Relaxed structures: CaYAu2Ga4

In CaYAu2Ga4, every Au atom was replaced by Cu, Zn or Ag. Each began in the structure of CaYAu2Ga4, and the atoms and the lattice relaxed within its symmetry.

CaYAu2Ga4 (Amm2), relaxed in PBEsol (VASP):
{"group": "Amm2", "cell": {"a": 6.612, "b": 4.457, "c": 10.201}, "sites": [["Au", "2a", 0, 0, 0.2935], ["Au", "2b", 0.5, 0, 0.8908], ["Ca", "2a", 0, 0, 0.0017], ["Ga", "4c", 0.1986, 0, 0.7147], ["Ga", "4c", 0.3028, 0, 0.4684], ["Y", "2b", 0.5, 0, 0.1833]]}

CaYCu2Ga4 (Amm2), relaxed in PBEsol (VASP):
{"group": "Amm2", "cell": {"a": 6.535, "b": 4.25, "c": 9.993}, "sites": [["Ca", "2a", 0, 0, 0.01], ["Cu", "2a", 0, 0, 0.2983], ["Cu", "2b", 0.5, 0, 0.8849], ["Ga", "4c", 0.1969, 0, 0.7242], ["Ga", "4c", 0.3052, 0, 0.4595], ["Y", "2b", 0.5, 0, 0.1749]]}

CaYZn2Ga4 (Amm2), relaxed in PBEsol (VASP):
{"group": "Amm2", "cell": {"a": 6.594, "b": 4.328, "c": 10.377}, "sites": [["Ca", "2a", 0, 0, 0.0035], ["Ga", "4c", 0.1993, 0, 0.7123], ["Ga", "4c", 0.3039, 0, 0.4699], ["Y", "2b", 0.5, 0, 0.1831], ["Zn", "2a", 0, 0, 0.2937], ["Zn", "2b", 0.5, 0, 0.8908]]}

CaYAg2Ga4 (Amm2), relaxed in PBEsol (VASP):
{"group": "Amm2", "cell": {"a": 6.586, "b": 4.507, "c": 10.269}, "sites": [["Ag", "2a", 0, 0, 0.2929], ["Ag", "2b", 0.5, 0, 0.8916], ["Ca", "2a", 0, 0, 0.9992], ["Ga", "4c", 0.1975, 0, 0.7115], ["Ga", "4c", 0.3055, 0, 0.4709], ["Y", "2b", 0.5, 0, 0.187]]}

CaYZn2Ga4 (Amm2), held on the lattice of CaYAu2Ga4, relaxed in r2SCAN (VASP):
{"group": "Amm2", "cell": {"a": 6.665, "b": 4.49, "c": 10.277}, "sites": [["Ca", "2a", 0, 0, 0.9993], ["Ga", "4c", 0.1981, 0, 0.7101], ["Ga", "4c", 0.305, 0, 0.471], ["Y", "2b", 0.5, 0, 0.1885], ["Zn", "2a", 0, 0, 0.2939], ["Zn", "2b", 0.5, 0, 0.8914]]}

CaYZn2Ga4 (Amm2), held on the lattice of CaYAu2Ga4, relaxed in PBEsol (VASP):
{"group": "Amm2", "cell": {"a": 6.612, "b": 4.456, "c": 10.202}, "sites": [["Ca", "2a", 0, 0, 0.9998], ["Ga", "4c", 0.1993, 0, 0.7116], ["Ga", "4c", 0.3039, 0, 0.47], ["Y", "2b", 0.5, 0, 0.1875], ["Zn", "2a", 0, 0, 0.2932], ["Zn", "2b", 0.5, 0, 0.8918]]}
